Relaxed structures: Pd3S

The amount of Sb in Pd3S was varied, by putting it in place of one Pd atom (10-fold site) in cells of 64, 32 and 16 atoms. In each cell the atoms and the lattice relaxed.

Pd3S (Cmcm), relaxed in OFR2 (VASP):
{"group": "Cmcm", "cell": {"a": 7.345, "b": 5.333, "c": 6.32}, "sites": [["Pd", "4a", 0, 0, 0], ["Pd", "8g", 0.1946, 0.3408, 0.25], ["S", "4c", 0, 0.312, 0.75]]}

Sb substituting for Pd (10-fold site) in Pd3S (Cmcm), 2.08% Sb, relaxed in r2SCAN (our DFT code):
{"group": "C2/m", "cell": {"a": 16.683, "b": 14.717, "c": 10.742, "beta": 129.34}, "sites": [["Pd", "2b", 0, 0.5, 0], ["Pd", "2c", 0, 0, 0.5], ["Pd", "2d", 0, 0.5, 0.5], ["Pd", "4e", 0.25, 0.25, 0], ["Pd", "4f", 0.25, 0.25, 0.5], ["Pd", "4i", 0.2382, 0.5, 0.7364], ["Pd", "4i", 0.2479, 0.5, 0.244], ["Pd", "8j", 0.0002, 0.2478, 0.2493], ["Pd", "8j", 0.1186, 0.4018, 0.4432], ["Pd", "8j", 0.1196, 0.0942, 0.9523], ["Pd", "8j", 0.1228, 0.3465, 0.7012], ["Pd", "8j", 0.1229, 0.4025, 0.9505], ["Pd", "8j", 0.125, 0.346, 0.2016], ["Pd", "8j", 0.1262, 0.1475, 0.2044], ["Pd", "8j", 0.1265, 0.1529, 0.7083], ["Pd", "8j", 0.1327, 0.0992, 0.468], ["S", "4i", 0.1201, 0.5, 0.7777], ["S", "4i", 0.1224, 0, 0.776], ["S", "4i", 0.1227, 0.5, 0.2738], ["S", "4i", 0.1527, 0, 0.3261], ["S", "8j", 0.1234, 0.2513, 0.5281], ["S", "8j", 0.1246, 0.2495, 0.029], ["Sb", "2a", 0, 0, 0]]}

Sb substituting for Pd (10-fold site) in Pd3S (Cmcm), 2.08% Sb, relaxed in PBEsol (our DFT code):
{"group": "C2/m", "cell": {"a": 16.386, "b": 14.621, "c": 10.724, "beta": 130.28}, "sites": [["Pd", "2b", 0, 0.5, 0], ["Pd", "2c", 0, 0, 0.5], ["Pd", "2d", 0, 0.5, 0.5], ["Pd", "4e", 0.25, 0.25, 0], ["Pd", "4f", 0.25, 0.25, 0.5], ["Pd", "4i", 0.2382, 0.5, 0.738], ["Pd", "4i", 0.2477, 0.5, 0.2445], ["Pd", "8j", 0.0002, 0.2473, 0.2488], ["Pd", "8j", 0.1188, 0.4014, 0.4443], ["Pd", "8j", 0.1215, 0.0948, 0.954], ["Pd", "8j", 0.1225, 0.3467, 0.7016], ["Pd", "8j", 0.1227, 0.4019, 0.9512], ["Pd", "8j", 0.1246, 0.3463, 0.202], ["Pd", "8j", 0.1262, 0.1524, 0.7076], ["Pd", "8j", 0.1265, 0.1472, 0.2053], ["Pd", "8j", 0.1315, 0.0993, 0.4667], ["S", "4i", 0.1196, 0.5, 0.78], ["S", "4i", 0.1224, 0.5, 0.2762], ["S", "4i", 0.123, 0, 0.7787], ["S", "4i", 0.1559, 0, 0.3313], ["S", "8j", 0.1235, 0.251, 0.5304], ["S", "8j", 0.125, 0.2495, 0.032], ["Sb", "2a", 0, 0, 0]]}

Sb substituting for Pd (10-fold site) in Pd3S (Cmcm), 2.08% Sb, relaxed in HSE06 (our DFT code):
{"group": "C2/m", "cell": {"a": 16.586, "b": 14.733, "c": 10.696, "beta": 129.28}, "sites": [["Pd", "2b", 0, 0.5, 0], ["Pd", "2c", 0, 0, 0.5], ["Pd", "2d", 0, 0.5, 0.5], ["Pd", "4e", 0.25, 0.25, 0], ["Pd", "4f", 0.25, 0.25, 0.5], ["Pd", "4i", 0.2382, 0.5, 0.7358], ["Pd", "4i", 0.2483, 0.5, 0.2446], ["Pd", "8j", 0.0003, 0.2482, 0.2497], ["Pd", "8j", 0.1183, 0.0939, 0.9481], ["Pd", "8j", 0.1193, 0.4016, 0.4409], ["Pd", "8j", 0.1223, 0.3466, 0.6972], ["Pd", "8j", 0.1227, 0.4025, 0.9465], ["Pd", "8j", 0.1247, 0.1468, 0.1991], ["Pd", "8j", 0.1249, 0.3466, 0.1976], ["Pd", "8j", 0.1264, 0.1526, 0.7053], ["Pd", "8j", 0.1333, 0.0995, 0.4654], ["S", "4i", 0.1198, 0.5, 0.7756], ["S", "4i", 0.1219, 0, 0.774], ["S", "4i", 0.1229, 0.5, 0.2728], ["S", "4i", 0.151, 0, 0.3228], ["S", "8j", 0.1233, 0.2513, 0.5265], ["S", "8j", 0.124, 0.2494, 0.027], ["Sb", "2a", 0, 0, 0]]}

Sb substituting for Pd (10-fold site) in Pd3S (Cmcm), 2.08% Sb, relaxed in HISS (our DFT code):
{"group": "C2/m", "cell": {"a": 16.474, "b": 14.854, "c": 10.631, "beta": 129.26}, "sites": [["Pd", "2b", 0, 0.5, 0], ["Pd", "2c", 0, 0, 0.5], ["Pd", "2d", 0, 0.5, 0.5], ["Pd", "4e", 0.25, 0.25, 0], ["Pd", "4f", 0.25, 0.25, 0.5], ["Pd", "4i", 0.2378, 0.5, 0.7345], ["Pd", "4i", 0.2483, 0.5, 0.2446], ["Pd", "8j", 0.0005, 0.2485, 0.2497], ["Pd", "8j", 0.1177, 0.0933, 0.9463], ["Pd", "8j", 0.1199, 0.4011, 0.4391], ["Pd", "8j", 0.1223, 0.3466, 0.6949], ["Pd", "8j", 0.1229, 0.4023, 0.9442], ["Pd", "8j", 0.1241, 0.1461, 0.1968], ["Pd", "8j", 0.1248, 0.3466, 0.1944], ["Pd", "8j", 0.1261, 0.1524, 0.7039], ["Pd", "8j", 0.1339, 0.0997, 0.4645], ["S", "4i", 0.1198, 0.5, 0.7759], ["S", "4i", 0.1219, 0, 0.7741], ["S", "4i", 0.1227, 0.5, 0.2735], ["S", "4i", 0.1498, 0, 0.322], ["S", "8j", 0.1233, 0.2508, 0.527], ["S", "8j", 0.1238, 0.248, 0.0276], ["Sb", "2a", 0, 0, 0]]}

Sb substituting for Pd (10-fold site) in Pd3S (Cmcm), 4.17% Sb, relaxed in r2SCAN (our DFT code):
{"group": "C2/m", "cell": {"a": 10.741, "b": 14.739, "c": 8.326, "beta": 128.41}, "sites": [["Pd", "2b", 0, 0.5, 0], ["Pd", "4e", 0.25, 0.25, 0], ["Pd", "4h", 0, 0.2467, 0.5], ["Pd", "4i", 0.2394, 0.5, 0.4823], ["Pd", "8j", 0.0421, 0.3994, 0.7483], ["Pd", "8j", 0.049, 0.0942, 0.7639], ["Pd", "8j", 0.2045, 0.1487, 0.2534], ["Pd", "8j", 0.2063, 0.3463, 0.2498], ["S", "4i", 0.1838, 0.5, 0.7096], ["S", "4i", 0.2268, 0, 0.7629], ["S", "8j", 0.0279, 0.2485, 0.246], ["Sb", "2a", 0, 0, 0]]}

Sb substituting for Pd (10-fold site) in Pd3S (Cmcm), 4.17% Sb, relaxed in PBEsol (our DFT code):
{"group": "C2/m", "cell": {"a": 10.721, "b": 14.629, "c": 8.193, "beta": 129.45}, "sites": [["Pd", "2b", 0, 0.5, 0], ["Pd", "4e", 0.25, 0.25, 0], ["Pd", "4h", 0, 0.2478, 0.5], ["Pd", "4i", 0.2404, 0.5, 0.4826], ["Pd", "8j", 0.0431, 0.3993, 0.7509], ["Pd", "8j", 0.0474, 0.095, 0.7605], ["Pd", "8j", 0.205, 0.1485, 0.2529], ["Pd", "8j", 0.206, 0.3466, 0.2494], ["S", "4i", 0.18, 0.5, 0.7058], ["S", "4i", 0.224, 0, 0.7622], ["S", "8j", 0.0307, 0.2487, 0.247], ["Sb", "2a", 0, 0, 0]]}

Sb substituting for Pd (10-fold site) in Pd3S (Cmcm), 4.17% Sb, relaxed in HSE06 (our DFT code):
{"group": "C2/m", "cell": {"a": 10.696, "b": 14.801, "c": 8.247, "beta": 128.38}, "sites": [["Pd", "2b", 0, 0.5, 0], ["Pd", "4e", 0.25, 0.25, 0], ["Pd", "4h", 0, 0.2447, 0.5], ["Pd", "4i", 0.2373, 0.5, 0.4799], ["Pd", "8j", 0.0436, 0.3983, 0.7426], ["Pd", "8j", 0.0548, 0.0937, 0.7678], ["Pd", "8j", 0.1964, 0.1466, 0.2467], ["Pd", "8j", 0.2007, 0.3465, 0.2471], ["S", "4i", 0.1834, 0.5, 0.7082], ["S", "4i", 0.2295, 0, 0.7656], ["S", "8j", 0.026, 0.2479, 0.2441], ["Sb", "2a", 0, 0, 0]]}

Sb substituting for Pd (10-fold site) in Pd3S (Cmcm), 4.17% Sb, relaxed in HISS (our DFT code):
{"group": "C2/m", "cell": {"a": 10.645, "b": 14.862, "c": 8.212, "beta": 128.24}, "sites": [["Pd", "2b", 0, 0.5, 0], ["Pd", "4e", 0.25, 0.25, 0], ["Pd", "4h", 0, 0.2436, 0.5], ["Pd", "4i", 0.2363, 0.5, 0.4792], ["Pd", "8j", 0.044, 0.3978, 0.7398], ["Pd", "8j", 0.057, 0.0932, 0.7698], ["Pd", "8j", 0.1938, 0.1463, 0.2448], ["Pd", "8j", 0.1987, 0.3464, 0.2461], ["S", "4i", 0.1842, 0.5, 0.7095], ["S", "4i", 0.2302, 0, 0.7663], ["S", "8j", 0.0258, 0.2475, 0.2434], ["Sb", "2a", 0, 0, 0]]}

Sb substituting for Pd (10-fold site) in Pd3S (Cmcm), 8.33% Sb, relaxed in r2SCAN (our DFT code):
{"group": "C2/m", "cell": {"a": 14.084, "b": 7.314, "c": 5.441, "beta": 109.93}, "sites": [["Pd", "2d", 0, 0.5, 0.5], ["Pd", "4i", 0.23, 0.5, 0.7261], ["Pd", "8j", 0.1174, 0.2873, 0.2787], ["Pd", "8j", 0.1278, 0.1885, 0.8071], ["S", "4i", 0.1117, 0.5, 0.9331], ["S", "4i", 0.1577, 0, 0.4994], ["Sb", "2a", 0, 0, 0]]}

Sb substituting for Pd (10-fold site) in Pd3S (Cmcm), 8.33% Sb, relaxed in PBEsol (our DFT code):
{"group": "C2/m", "cell": {"a": 13.819, "b": 7.249, "c": 5.414, "beta": 110.75}, "sites": [["Pd", "2d", 0, 0.5, 0.5], ["Pd", "4i", 0.2314, 0.5, 0.7313], ["Pd", "8j", 0.1185, 0.2891, 0.2814], ["Pd", "8j", 0.1284, 0.1896, 0.8074], ["S", "4i", 0.1121, 0.5, 0.9367], ["S", "4i", 0.1594, 0, 0.5035], ["Sb", "2a", 0, 0, 0]]}

Sb substituting for Pd (10-fold site) in Pd3S (Cmcm), 8.33% Sb, relaxed in OFR2 (VASP):
{"group": "C2/m", "cell": {"a": 13.992, "b": 7.281, "c": 5.412, "beta": 110.25}, "sites": [["Pd", "2d", 0, 0.5, 0.5], ["Pd", "4i", 0.2292, 0.5, 0.7277], ["Pd", "8j", 0.1169, 0.2862, 0.284], ["Pd", "8j", 0.1298, 0.1883, 0.8141], ["S", "4i", 0.1107, 0.5, 0.9365], ["S", "4i", 0.1613, 0, 0.5066], ["Sb", "2a", 0, 0, 0]]}

Sb substituting for Pd (10-fold site) in Pd3S (Cmcm), 8.33% Sb, relaxed in HSE06 (our DFT code):
{"group": "C2/m", "cell": {"a": 13.891, "b": 7.34, "c": 5.434, "beta": 109.89}, "sites": [["Pd", "2d", 0, 0.5, 0.5], ["Pd", "4i", 0.2308, 0.5, 0.7267], ["Pd", "8j", 0.1178, 0.2878, 0.2686], ["Pd", "8j", 0.1236, 0.1888, 0.7944], ["S", "4i", 0.1125, 0.5, 0.9307], ["S", "4i", 0.1528, 0, 0.4898], ["Sb", "2a", 0, 0, 0]]}

Sb substituting for Pd (10-fold site) in Pd3S (Cmcm), 8.33% Sb, relaxed in HISS (our DFT code):
{"group": "C2/m", "cell": {"a": 13.838, "b": 7.352, "c": 5.416, "beta": 109.62}, "sites": [["Pd", "2d", 0, 0.5, 0.5], ["Pd", "4i", 0.2306, 0.5, 0.7265], ["Pd", "8j", 0.1179, 0.2876, 0.2655], ["Pd", "8j", 0.1223, 0.1885, 0.7909], ["S", "4i", 0.1122, 0.5, 0.9299], ["S", "4i", 0.1508, 0, 0.4855], ["Sb", "2a", 0, 0, 0]]}
